Relaxed structures: Nb2Mo2CN3

A uniaxial stress strained Nb2Mo2CN3 along [010]. Positive strain is tensile. Indices refer to the conventional cell of the ordered crystal (P2/m). The atoms and the rest of the lattice relaxed, so that the only stress is the imposed one.

Nb2Mo2CN3 (P2/m), relaxed in PBE (VASP):
{"group": "P2/m", "cell": {"a": 5.127, "b": 2.96, "c": 5.508, "beta": 90.52}, "sites": [["C", "1a", 0, 0, 0], ["Mo", "2n", 0.1635, 0.5, 0.2456], ["N", "1c", 0, 0, 0.5], ["N", "1e", 0.5, 0.5, 0], ["N", "1h", 0.5, 0.5, 0.5], ["Nb", "2m", 0.3333, 0, 0.75]]}

Nb2Mo2CN3 (P2/m), relaxed in PBEsol (SIESTA):
{"group": "P2/m", "cell": {"a": 5.093, "b": 2.941, "c": 5.472, "beta": 90.49}, "sites": [["C", "1a", 0, 0, 0], ["Mo", "2n", 0.1639, 0.5, 0.246], ["N", "1c", 0, 0, 0.5], ["N", "1e", 0.5, 0.5, 0], ["N", "1h", 0.5, 0.5, 0.5], ["Nb", "2m", 0.3336, 0, 0.7499]]}

Nb2Mo2CN3 (P2/m), -2% uniaxial strain along [010], relaxed in PBE (VASP):
{"group": "P2/m", "cell": {"a": 5.158, "b": 2.901, "c": 5.53, "beta": 90.43}, "sites": [["C", "1a", 0, 0, 0], ["Mo", "2n", 0.1641, 0.5, 0.2464], ["N", "1c", 0, 0, 0.5], ["N", "1e", 0.5, 0.5, 0], ["N", "1h", 0.5, 0.5, 0.5], ["Nb", "2m", 0.3326, 0, 0.7504]]}

Nb2Mo2CN3 (P2/m), -2% uniaxial strain along [010], relaxed in PBEsol (SIESTA):
{"group": "P2/m", "cell": {"a": 5.124, "b": 2.882, "c": 5.495, "beta": 90.4}, "sites": [["C", "1a", 0, 0, 0], ["Mo", "2n", 0.1648, 0.5, 0.2467], ["N", "1c", 0, 0, 0.5], ["N", "1e", 0.5, 0.5, 0], ["N", "1h", 0.5, 0.5, 0.5], ["Nb", "2m", 0.3326, 0, 0.7503]]}

Nb2Mo2CN3 (P2/m), -1% uniaxial strain along [010], relaxed in PBE (VASP):
{"group": "P2/m", "cell": {"a": 5.142, "b": 2.93, "c": 5.519, "beta": 90.48}, "sites": [["C", "1a", 0, 0, 0], ["Mo", "2n", 0.1638, 0.5, 0.246], ["N", "1c", 0, 0, 0.5], ["N", "1e", 0.5, 0.5, 0], ["N", "1h", 0.5, 0.5, 0.5], ["Nb", "2m", 0.3329, 0, 0.7502]]}

Nb2Mo2CN3 (P2/m), -1% uniaxial strain along [010], relaxed in PBEsol (SIESTA):
{"group": "P2/m", "cell": {"a": 5.108, "b": 2.912, "c": 5.483, "beta": 90.45}, "sites": [["C", "1a", 0, 0, 0], ["Mo", "2n", 0.1644, 0.5, 0.2464], ["N", "1c", 0, 0, 0.5], ["N", "1e", 0.5, 0.5, 0], ["N", "1h", 0.5, 0.5, 0.5], ["Nb", "2m", 0.3331, 0, 0.7501]]}

Nb2Mo2CN3 (P2/m), +1% uniaxial strain along [010], relaxed in PBE (VASP):
{"group": "P2/m", "cell": {"a": 5.112, "b": 2.989, "c": 5.497, "beta": 90.55}, "sites": [["C", "1a", 0, 0, 0], ["Mo", "2n", 0.1633, 0.5, 0.2453], ["N", "1c", 0, 0, 0.5], ["N", "1e", 0.5, 0.5, 0], ["N", "1h", 0.5, 0.5, 0.5], ["Nb", "2m", 0.3336, 0, 0.7497]]}

Nb2Mo2CN3 (P2/m), +1% uniaxial strain along [010], relaxed in PBEsol (SIESTA):
{"group": "P2/m", "cell": {"a": 5.078, "b": 2.97, "c": 5.461, "beta": 90.52}, "sites": [["C", "1a", 0, 0, 0], ["Mo", "2n", 0.1635, 0.5, 0.2456], ["N", "1c", 0, 0, 0.5], ["N", "1e", 0.5, 0.5, 0], ["N", "1h", 0.5, 0.5, 0.5], ["Nb", "2m", 0.3341, 0, 0.7497]]}

Nb2Mo2CN3 (P2/m), +2% uniaxial strain along [010], relaxed in PBE (VASP):
{"group": "P2/m", "cell": {"a": 5.097, "b": 3.019, "c": 5.487, "beta": 90.57}, "sites": [["C", "1a", 0, 0, 0], ["Mo", "2n", 0.163, 0.5, 0.2449], ["N", "1c", 0, 0, 0.5], ["N", "1e", 0.5, 0.5, 0], ["N", "1h", 0.5, 0.5, 0.5], ["Nb", "2m", 0.3338, 0, 0.7495]]}

Nb2Mo2CN3 (P2/m), +2% uniaxial strain along [010], relaxed in PBEsol (SIESTA):
{"group": "P2/m", "cell": {"a": 5.064, "b": 3.0, "c": 5.45, "beta": 90.54}, "sites": [["C", "1a", 0, 0, 0], ["Mo", "2n", 0.1631, 0.5, 0.2453], ["N", "1c", 0, 0, 0.5], ["N", "1e", 0.5, 0.5, 0], ["N", "1h", 0.5, 0.5, 0.5], ["Nb", "2m", 0.3345, 0, 0.7495]]}

Nb2Mo2CN3 (P2/m), +2% uniaxial strain along [010], other dimensions held, relaxed in PBE (VASP):
{"group": "P2/m", "cell": {"a": 5.127, "b": 3.019, "c": 5.508, "beta": 90.52}, "sites": [["C", "1a", 0, 0, 0], ["Mo", "2n", 0.163, 0.5, 0.2448], ["N", "1c", 0, 0, 0.5], ["N", "1e", 0.5, 0.5, 0], ["N", "1h", 0.5, 0.5, 0.5], ["Nb", "2m", 0.3335, 0, 0.7495]]}

Nb2Mo2CN3 (P2/m), +2% uniaxial strain along [010], other dimensions held, relaxed in PBEsol (SIESTA):
{"group": "P2/m", "cell": {"a": 5.093, "b": 3.0, "c": 5.472, "beta": 90.48}, "sites": [["C", "1a", 0, 0, 0], ["Mo", "2n", 0.1632, 0.5, 0.2453], ["N", "1c", 0, 0, 0.5], ["N", "1e", 0.5, 0.5, 0], ["N", "1h", 0.5, 0.5, 0.5], ["Nb", "2m", 0.3341, 0, 0.7495]]}
